Monoclinic Mo2WMn6Pt3 from first principles

Mo2WMn6Pt3 was derived from CrMn2Pt (P4/mmm) by replacing Cr by Mo, then replacing 33.3% of the Mo by W in an ordered pattern.

PBEsol: plane-wave DFT (our DFT code), gave the structure
MACE-MPA-0: machine-learned potential, relaxed for itself
SOGGA11: plane-wave DFT (VASP), at the PBEsol geometry

Computing times, on virtual CPUs of a shared AMD EPYC server
Method | k-points | One run
PBEsol (our DFT code) | 7×7×5 | 84 s on 2 CPUs
SOGGA11 (VASP) | 7×7×5 | not given
r2SCAN (VASP) | 7×7×5 | not given
MACE-MPA-0 | n/a | under 1 s on 1 CPU
PBEsol+DMFT (w2dynamics) | 8×8×6 | not given
One run is the wall time to compute the 12-atom cell from scratch, at fixed geometry with those k-points, plus any analysis of its bands, orbitals and charges, which differs between methods. DMFT's k-points and times are for primitive cells, which can have fewer atoms, and one run covers its bands and all the iterations of its loop.

The formation energy's elemental references include antiferromagnetic fcc Mn. SOGGA11 is a GGA of the Minnesota family, which keeps the gradient expansion to second order and was otherwise fitted to molecules. The density of states is a broadened average over interpolated bands, and can be 20% or more from the value at the Fermi level itself. Bulk Mo2WMn6Pt3 was computed with parallel spins. At its relaxed geometry under PBEsol, the lower of two antiparallel starts ends within 15 meV per magnetic atom, so the true order is left open. A review of the runs doubts the formation energy from r2SCAN (VASP), as the result may owe much to the strain of another method's geometry.

Formation energy (eV/atom): PBEsol gives −0.135, MACE-MPA-0 gives −0.175
Spin moment per atom (μB): PBEsol gives 0.46, SOGGA11 gives 0.39
Volume per atom (Å³): PBEsol gives 12.88, MACE-MPA-0 gives 14.02
Bulk modulus (GPa): PBEsol gives 272, MACE-MPA-0 gives 176
Density of states within 0.4 eV of E_F (states/eV per atom): PBEsol gives 0.90, SOGGA11 gives 0.99
Shear modulus (GPa): PBEsol gives 149, MACE-MPA-0 gives 83

It has no band gap in PBEsol, and the states at the Fermi level are mainly Mn d. r2SCAN in our DFT code has no result, as it relaxes the crystal to another structure. The hybrid HSE06 in our DFT code has no result, as its electronic state failed the program's own checks. Dynamical mean-field theory (PBEsol+DMFT in w2dynamics; U = 6 eV and J = 0.76 eV on Mn d; U = 3.2 eV and J = 0.53 eV on Mo d) describes the paramagnet at 600 K. Such results depend on U and J. The paramagnet is a metal whose quasiparticles are damped, so its mass enhancement is rough. It has a mass enhancement of 2.4 and unscreened d moments of up to 1.1 μB.

At 0 K, PBEsol finds no imaginary vibration at the zone centre.

The crystal is monoclinic, C2/m (No. 12), with a = 8.945 Å, b = 5.367 Å, c = 6.451 Å, β = 93.2°. Its sites are W 2a (0, 0, 0); Mo 4i (0.333, 0, 0.333); Mn 4e (1/4, 1/4, 0), 8j (0.083, 0.251, 0.334); Pt 4i (0.167, 0, 0.667), 2b (0, 1/2, 0).